Relaxed structures: MnPS3

In MnPS3, every Mn atom was replaced by Cr, Fe or Co. Each began in the structure of MnPS3, and the atoms and the lattice relaxed within its symmetry.

MnPS3 (C2/m), spin-polarized, not the ground state, relaxed in rVV10:
{"group": "C2/m", "cell": {"a": 6.101, "b": 10.564, "c": 6.771, "beta": 107.35}, "sites": [["Mn", "4g", 0, 0.3325, 0], ["P", "4i", 0.0573, 0, 0.1726], ["S", "4i", 0.2449, 0, 0.7496], ["S", "8j", 0.2468, 0.1635, 0.2534]]}

FePS3 (C2/m), spin-polarized, relaxed in rVV10:
{"group": "C2/m", "cell": {"a": 5.951, "b": 10.344, "c": 6.686, "beta": 107.39}, "sites": [["Fe", "4g", 0, 0.3292, 0], ["P", "4i", 0.0575, 0, 0.1738], ["S", "4i", 0.2442, 0.5, 0.2459], ["S", "8j", 0.2491, 0.3321, 0.7504]]}

CoPS3 (C2/m), spin-polarized, relaxed in rVV10:
{"group": "C2/m", "cell": {"a": 5.823, "b": 10.096, "c": 6.454, "beta": 107.82}, "sites": [["Co", "4g", 0, 0.3332, 0], ["P", "4i", 0.0623, 0, 0.1788], ["S", "4i", 0.228, 0.5, 0.2377], ["S", "8j", 0.2416, 0.323, 0.7633]]}
